Crystal record: CsPbCl2Br (P4/mbm)

The starting structure is a calculated one, made by putting other elements into a structure from the Materials Project or the Crystallography Open Database and relaxing it with the learned potential PET-OMat.

The geometry is from HSE06 (our DFT code, 420 eV cutoff) under symmetry constraints. Values from r2SCAN (our DFT code) and the machine-learned potential MACE-MPA-0 follow a separate relaxation.

Computing times, on virtual CPUs of a shared AMD EPYC server
Method | k-points | One run
HSE06 (our DFT code) | 3×3×4 | 49 s on 2 CPUs
r2SCAN (our DFT code) | 3×3×4 | 36 s on 1 CPU
r2SCAN+D3(BJ) (VASP) | 3×3×4 | not given
SCAN+rVV10 (VASP) | 3×3×4 | not given
N12-SX (VASP) | 2×2×2 | not given
MACE-MPA-0 | n/a | under 1 s on 1 CPU
One run is the wall time to compute the 10-atom cell from scratch, at fixed geometry with those k-points, plus any analysis of its bands, orbitals and charges, which differs between methods.

Spin-orbit coupling is left out of the properties listed below, though the crystal holds Pb. The formation energy's elemental references include the Br2 molecule.

The crystal is tetragonal (P4/mbm). Its primitive cell in fractional coordinates:
a, b, c = 7.872, 7.872, 6.05 Å; α, β, γ = 90°, 90°, 90°
Cl 0.1848 0.6848 0
Cl 0.8152 0.3152 0
Cl 0.3152 0.1848 0
Cl 0.6848 0.8152 0
Br 0 0 0.5
Br 0.5 0.5 0.5
Cs 0 0.5 0.5
Cs 0.5 0 0.5
Pb 0 0 0
Pb 0.5 0.5 0

Property | Method and value
Band gap (eV) | HSE06 gives 2.72, r2SCAN gives 2.37
Formation energy (eV/atom) | HSE06 gives −1.574, r2SCAN gives −1.727, MACE-MPA-0 gives −1.596
Volume per atom (Å³) | HSE06 gives 37.50, r2SCAN gives 36.91, MACE-MPA-0 gives 38.24
Bulk modulus (GPa) | MACE-MPA-0 gives 17
Harmonic-mean electron mass (m_e) | r2SCAN gives 0.257
Harmonic-mean hole mass (m_e) | r2SCAN gives 0.27

In HSE06 the gap is direct.

At 0 K, PBEsol in our DFT code finds no imaginary vibration at the zone centre, though PBEsol in the program VASP finds a vibration that is very soft or unstable.